Crystal record: Ca5Ni2Ag (I4/mcm)

The starting structure is that of Ca5Cu2Cd (I4/mcm), with Cu replaced by Ni, and Cd replaced by Ag.

VASP relaxed the atoms and the lattice in PBE, with PBE PAW potentials (Ca_pv, Ni_pv, Ag), a 520 eV cutoff, Gaussian smearing of 0.1 eV and 5×5×5 k-points along the computed cell's own vectors. The spins are collinear and spin–orbit coupling is left out, so no moment has an orbital part. An atom's moment is the part within a sphere round it, so the atoms' moments needn't add up to the cell's.

Computing times, on virtual CPUs of a shared Intel Xeon server
Method | k-points | Work | Runs | Total CPU time
PBE (VASP) | 5×5×5 | 1 cell of 16 atoms, relaxed | 4 | 4.7 h
A total includes any relaxation, mostly from another method's geometry, and further runs for band edges, spin states, other properties or references, whose cells and meshes can differ.

The PBE formation energy is against the pure elements, each relaxed by the same method, and has no fitted corrections. In a test on known compounds, such values lay typically 0.05 eV per atom from measured enthalpies, and over 0.18 in one case of ten. It doesn't show whether the crystal is stable against other compounds.

The crystal is tetragonal (I4/mcm). Its 16-atom cell in fractional coordinates:
a, b, c = 9.076, 9.076, 9.076 Å; α, β, γ = 130.35°, 130.35°, 72.85°
Ca 0.0353 0.5353 0.8423
Ca 0.6929 0.1929 0.1577
Ca 0.5353 0.6929 0.5
Ca 0.1929 0.0353 0.5
Ca 0.9647 0.4647 0.1577
Ca 0.3071 0.8071 0.8423
Ca 0.4647 0.3071 0.5
Ca 0.8071 0.9647 0.5
Ca 0 0 0
Ca 0.5 0.5 0
Ni 0.1101 0.3899 0.5
Ni 0.8899 0.6101 0.5
Ni 0.6101 0.1101 0.7203
Ni 0.3899 0.8899 0.2797
Ag 0.75 0.75 0
Ag 0.25 0.25 0

Spin moments in μB, in the same order of atoms:
PBE: 0.00 0.00 0.00 0.00 0.00 0.00 0.00 0.00 0.00 0.00 0.00 0.00 0.00 0.00 0.00 0.00

Net spin moment of the 16-atom cell: PBE gives 0.00 μB
Formation energy: PBE gives −0.193 eV/atom
Volume: PBE gives 26.51 Å³ per atom

In PBE the state given has no atom with a moment of 0.1 μB or more, and no gap or one of under 0.1 eV. Its spins started with sizes of 1.5 μB on Ni. The crystal was first relaxed from a start with parallel spins, and two other patterns of signs were then tried at that geometry. Both ended with much the same moments as the first. An order that wasn't tried may lie lower. The relaxation kept the symmetry of the atoms and their starting spins. Any distortions of under 0.02 Å were then averaged out.